Relaxed structures: Ti2RuIrO8

A uniaxial stress strained Ti2RuIrO8 along [010]. Positive strain is tensile. Indices refer to the conventional cell of the ordered crystal (Cmm2). On the tetragonal axes of the simpler crystal in which Ru and Ir aren't told apart, [010] is of the type <110>. The atoms and the rest of the lattice relaxed, so that the only stress is the imposed one.

Ti2RuIrO8 (Cmm2), -1% uniaxial strain along [010], spin-polarized, relaxed in PBE (VASP):
{"group": "Cmm2", "cell": {"a": 6.525, "b": 6.575, "c": 6.01}, "sites": [["Ir", "2a", 0, 0, 0.9922], ["O", "4d", 0.2009, 0, 0.2507], ["O", "4d", 0.2027, 0, 0.7406], ["O", "4e", 0, 0.298, 0.4996], ["O", "4e", 0, 0.301, 0.0054], ["Ru", "2b", 0, 0.5, 0.7582], ["Ti", "2a", 0, 0, 0.4896], ["Ti", "2b", 0, 0.5, 0.2672]]}

Ti2RuIrO8 (Cmm2), -2% uniaxial strain along [010], spin-polarized, relaxed in PBE (VASP):
{"group": "Cmm2", "cell": {"a": 6.459, "b": 6.562, "c": 6.056}, "sites": [["Ir", "2a", 0, 0, 0.9919], ["O", "4d", 0.2004, 0, 0.2503], ["O", "4d", 0.2015, 0, 0.7408], ["O", "4e", 0, 0.298, 0.4998], ["O", "4e", 0, 0.302, 0.0052], ["Ru", "2b", 0, 0.5, 0.7586], ["Ti", "2a", 0, 0, 0.4883], ["Ti", "2b", 0, 0.5, 0.269]]}

Ti2RuIrO8 (Cmm2), -3% uniaxial strain along [010], spin-polarized, relaxed in PBE (VASP):
{"group": "Cmm2", "cell": {"a": 6.393, "b": 6.548, "c": 6.104}, "sites": [["Ir", "2a", 0, 0, 0.9919], ["O", "4d", 0.1996, 0, 0.2499], ["O", "4d", 0.2001, 0, 0.741], ["O", "4e", 0, 0.2983, 0.4997], ["O", "4e", 0, 0.3028, 0.0049], ["Ru", "2b", 0, 0.5, 0.759], ["Ti", "2a", 0, 0, 0.4876], ["Ti", "2b", 0, 0.5, 0.2704]]}

Ti2RuIrO8 (Cmm2), -3% uniaxial strain along [010], other dimensions held, spin-polarized, relaxed in PBE (VASP):
{"group": "Cmm2", "cell": {"a": 6.393, "b": 6.589, "c": 5.965}, "sites": [["Ir", "2a", 0, 0, 0.9913], ["O", "4d", 0.2022, 0, 0.2491], ["O", "4d", 0.2024, 0, 0.7394], ["O", "4e", 0, 0.2953, 0.5016], ["O", "4e", 0, 0.3008, 0.0061], ["Ru", "2b", 0, 0.5, 0.758], ["Ti", "2a", 0, 0, 0.487], ["Ti", "2b", 0, 0.5, 0.271]]}
